Crystal record: ZrTi4N5 (I4/m)

The starting structure is that of TiN (Fm-3m), with 1/5 of the Ti replaced by Zr in one ordered arrangement.

How was it computed?
We optimised the atoms and lattice with plane-wave PBEsol, keeping the symmetry. For comparison we relaxed it with the machine-learned potential PET-OMat-S and r2SCAN.

Computing times, on virtual CPUs of a shared Intel Xeon (Granite Rapids) server
Method | k-points | One run
PBEsol | 8×8×8 | 81 s on 1 CPU
r2SCAN | 8×8×8 | 53 s on 1 CPU
PET-OMat-S | n/a | under 1 s on 1 CPU
One run is the wall time to compute the 10-atom cell from scratch, at fixed geometry with those k-points, plus any analysis of its bands, orbitals and charges, which differs between methods.

The density of states is a broadened average over interpolated bands, and can be 20% or more from the value at the Fermi level itself.

Where are the atoms?
data_ZrTi4N5
_symmetry_space_group_name_H-M 'I4/m'
_symmetry_Int_Tables_number 87
_cell_length_a 6.772
_cell_length_b 6.772
_cell_length_c 4.297
_cell_angle_alpha 90
_cell_angle_beta 90
_cell_angle_gamma 90
loop_
_atom_site_label
_atom_site_fract_x
_atom_site_fract_y
_atom_site_fract_z
N1 0.1029 0.3081 0
N2 0 0 0.5
Ti1 0.4015 0.1967 0
Zr1 0 0 0

What does the calculation predict?
Property | PBEsol | PET-OMat-S | r2SCAN
Formation energy (eV/atom) | −1.881 | −1.752 | −1.903
Volume per atom (Å³) | 9.85 | 10.19 | 10.06
Bulk modulus (GPa) | 287 | 256 | n/a
Density of states at E_F (states/eV per atom) | 0.43 | n/a | 0.44
Shear modulus (GPa) | 180 | 141 | n/a
Highest phonon at Γ (cm⁻¹) | 637 | 591 | 624

It has no band gap in PBEsol, and the states at the Fermi level are mainly Ti d.

What is known of its stability?
At 0 K, PBEsol finds no imaginary vibration at the zone centre.